Relaxed structures: VNi3

In VNi3, every Ni atom was replaced by Fe or Cu. Each began in the structure of VNi3, and the atoms and the lattice relaxed within its symmetry.

VCu3 (Fm-3m), relaxed in HSEsol:
{"group": "Fm-3m", "cell": {"a": 5.721}, "sites": [["Cu", "4b", 0, 0, 0.5], ["Cu", "8c", 0.25, 0.25, 0.25], ["V", "4a", 0, 0, 0]]}
